Tetragonal Ti3Pt3Ge2C from first principles

This crystal was derived from Ti3Pt3Ge2Si (I-4m2; itself made from TiPtGe by substitution) by replacing Si by C.

Our DFT code relaxed the cell in r2SCAN, with our DFT code's soft PAW datasets, plane waves to 500 eV, Gaussian smearing of 0.02 eV. That geometry also served for the hybrid HSE06 (our DFT code). A copy was also relaxed with PBEsol (our DFT code) and the machine-learned potential PET-OMAD-S.

Computing times, on virtual CPUs of a shared AMD EPYC server
Method | k-points | One run
r2SCAN (our DFT code) | 6×6×6 | 57 s on 1 CPU
PBEsol (our DFT code) | 6×6×6 | 40 s on 1 CPU
mBJ (VASP) | 6×6×6 | not given
TASK (VASP) | 6×6×6 | not given
HSE06 (our DFT code) | 4×4×4 | 49 s on 2 CPUs
HSEsol (our DFT code) | 4×4×4 | 50 s on 2 CPUs
PET-OMAD-S | n/a | under 1 s on 1 CPU
One run is the wall time to compute the 9-atom cell from scratch, at fixed geometry with those k-points, plus any analysis of its bands, orbitals and charges, which differs between methods.

Spin-orbit coupling is left out of the properties listed below, though the crystal holds Pt. The formation energy's elemental references include diamond-cubic C.

Property | Method and value
Band gap (eV) | r2SCAN gives 0.86, HSE06 gives 1.32, PBEsol gives 0.73
Formation energy (eV/atom) | r2SCAN gives −0.486, PBEsol gives −0.397, PET-OMAD-S gives −0.382
Volume per atom (Å³) | r2SCAN gives 16.45, PBEsol gives 16.20, PET-OMAD-S gives 16.19
Bulk modulus (GPa) | PBEsol gives 173, PET-OMAD-S gives 170
Harmonic-mean electron mass (m_e) | r2SCAN gives 0.390
Harmonic-mean hole mass (m_e) | r2SCAN gives 0.56, PBEsol gives 0.58
Shear modulus (GPa) | PBEsol gives 39, PET-OMAD-S gives 28
Debye temperature from elasticity (K) | PBEsol gives 261, PET-OMAD-S gives 224

In r2SCAN the gap is direct; the valence edge is mainly Ti d.

At 0 K, r2SCAN finds no imaginary vibration at the zone centre.

Tetragonal, I-4m2 (No. 119), with a = 4.188 Å, c = 16.884 Å
C 2a (0, 0, 0)
Ti 4e (0, 0, 0.1561), 2b (0, 0, 1/2)
Ge 4e (0, 0, 0.3330)
Pt 4f (0, 1/2, 0.0768), 2d (1/2, 0, 1/4)